Relaxed structures: YRu3Al2

In YRu3Al2, every Al atom was replaced by Si or Pb. Each began in the structure of YRu3Al2, and the atoms and the lattice relaxed within its symmetry.

YRu3Si2 (P6/mmm), held on the lattice of YRu3Al2, spin-polarized, relaxed in PBEsol (GPAW):
{"group": "P6/mmm", "cell": {"a": 5.418, "c": 3.917}, "sites": [["Ru", "3g", 0, 0.5, 0.5], ["Si", "2c", "1/3", "2/3", 0], ["Y", "1a", 0, 0, 0]]}
